Relaxed structures: CsLiCdTe2

In CsLiCdTe2, one Cs atom in 9 was replaced by K or Rb. All runs used one cell of 45 atoms, in which the atoms and the lattice relaxed.

K substituting for Cs in CsLiCdTe2 (I-4m2), 1 in 9, relaxed in HSE06:
{"group": "I-4m2", "cell": {"a": 13.968, "c": 15.821}, "sites": [["Cd", "2c", 0, 0.5, 0.25], ["Cd", "8h", 0.167, 0.333, 0.75], ["Cd", "8i", 0, 0.1663, 0.2499], ["Cs", "8g", 0.1667, 0.1667, 0.5], ["Cs", "8i", 0, 0.3331, 0.0001], ["K", "2a", 0, 0, 0], ["Li", "2d", 0, 0.5, 0.75], ["Li", "8h", 0.1667, 0.3333, 0.25], ["Li", "8i", 0, 0.1664, 0.7502], ["Te", "4e", 0, 0, 0.3552], ["Te", "8i", 0, 0.3331, 0.6453], ["Te", "8i", 0, 0.3332, 0.3548], ["Te", "16j", 0.1657, 0.166, 0.8557]]}

K substituting for Cs in CsLiCdTe2 (I-4m2), 1 in 9, relaxed in PBEsol:
{"group": "I-4m2", "cell": {"a": 13.746, "c": 15.412}, "sites": [["Cd", "2c", 0, 0.5, 0.25], ["Cd", "8h", 0.167, 0.333, 0.75], ["Cd", "8i", 0, 0.1664, 0.2502], ["Cs", "8g", 0.1668, 0.1668, 0.5], ["Cs", "8i", 0, 0.3333, 0], ["K", "2a", 0, 0, 0], ["Li", "2d", 0, 0.5, 0.75], ["Li", "8h", 0.1667, 0.3333, 0.25], ["Li", "8i", 0, 0.1663, 0.75], ["Te", "4e", 0, 0, 0.3591], ["Te", "8i", 0, 0.3331, 0.6416], ["Te", "8i", 0, 0.3333, 0.3586], ["Te", "16j", 0.1657, 0.1658, 0.8593]]}

K substituting for Cs in CsLiCdTe2 (I-4m2), 1 in 9, relaxed in r2SCAN:
{"group": "I-4m2", "cell": {"a": 13.967, "c": 15.773}, "sites": [["Cd", "2c", 0, 0.5, 0.25], ["Cd", "8h", 0.1671, 0.3329, 0.75], ["Cd", "8i", 0, 0.1663, 0.25], ["Cs", "8g", 0.1668, 0.1668, 0.5], ["Cs", "8i", 0, 0.3334, 0], ["K", "2a", 0, 0, 0], ["Li", "2d", 0, 0.5, 0.75], ["Li", "8h", 0.1667, 0.3333, 0.25], ["Li", "8i", 0, 0.1663, 0.7502], ["Te", "4e", 0, 0, 0.356], ["Te", "8i", 0, 0.3331, 0.6447], ["Te", "8i", 0, 0.3332, 0.3555], ["Te", "16j", 0.1657, 0.1658, 0.8564]]}

Rb substituting for Cs in CsLiCdTe2 (I-4m2), 1 in 9, relaxed in HSE06:
{"group": "I-4m2", "cell": {"a": 13.979, "c": 15.847}, "sites": [["Cd", "2c", 0, 0.5, 0.25], ["Cd", "8h", 0.1669, 0.3331, 0.75], ["Cd", "8i", 0, 0.1665, 0.25], ["Cs", "8g", 0.1667, 0.1667, 0.5], ["Cs", "8i", 0, 0.3333, 0], ["Li", "2d", 0, 0.5, 0.75], ["Li", "8h", 0.1667, 0.3333, 0.25], ["Li", "8i", 0, 0.1665, 0.7501], ["Rb", "2a", 0, 0, 0], ["Te", "4e", 0, 0, 0.3549], ["Te", "8i", 0, 0.3332, 0.6454], ["Te", "8i", 0, 0.3332, 0.3546], ["Te", "16j", 0.1661, 0.1662, 0.8552]]}

Rb substituting for Cs in CsLiCdTe2 (I-4m2), 1 in 9, relaxed in PBEsol:
{"group": "I-4m2", "cell": {"a": 13.756, "c": 15.436}, "sites": [["Cd", "2c", 0, 0.5, 0.25], ["Cd", "8h", 0.1669, 0.3331, 0.75], ["Cd", "8i", 0, 0.1665, 0.2501], ["Cs", "8g", 0.1667, 0.1667, 0.5], ["Cs", "8i", 0, 0.3334, 0], ["Li", "2d", 0, 0.5, 0.75], ["Li", "8h", 0.1667, 0.3333, 0.25], ["Li", "8i", 0, 0.1665, 0.75], ["Rb", "2a", 0, 0, 0], ["Te", "4e", 0, 0, 0.3587], ["Te", "8i", 0, 0.3332, 0.6417], ["Te", "8i", 0, 0.3333, 0.3584], ["Te", "16j", 0.1661, 0.1662, 0.8588]]}

Rb substituting for Cs in CsLiCdTe2 (I-4m2), 1 in 9, relaxed in r2SCAN:
{"group": "I-4m2", "cell": {"a": 13.978, "c": 15.797}, "sites": [["Cd", "2c", 0, 0.5, 0.25], ["Cd", "8h", 0.1669, 0.3331, 0.75], ["Cd", "8i", 0, 0.1665, 0.25], ["Cs", "8g", 0.1667, 0.1667, 0.5], ["Cs", "8i", 0, 0.3334, 0], ["Li", "2d", 0, 0.5, 0.75], ["Li", "8h", 0.1667, 0.3333, 0.25], ["Li", "8i", 0, 0.1664, 0.7501], ["Rb", "2a", 0, 0, 0], ["Te", "4e", 0, 0, 0.3557], ["Te", "8i", 0, 0.3332, 0.6447], ["Te", "8i", 0, 0.3332, 0.3554], ["Te", "16j", 0.166, 0.1662, 0.856]]}
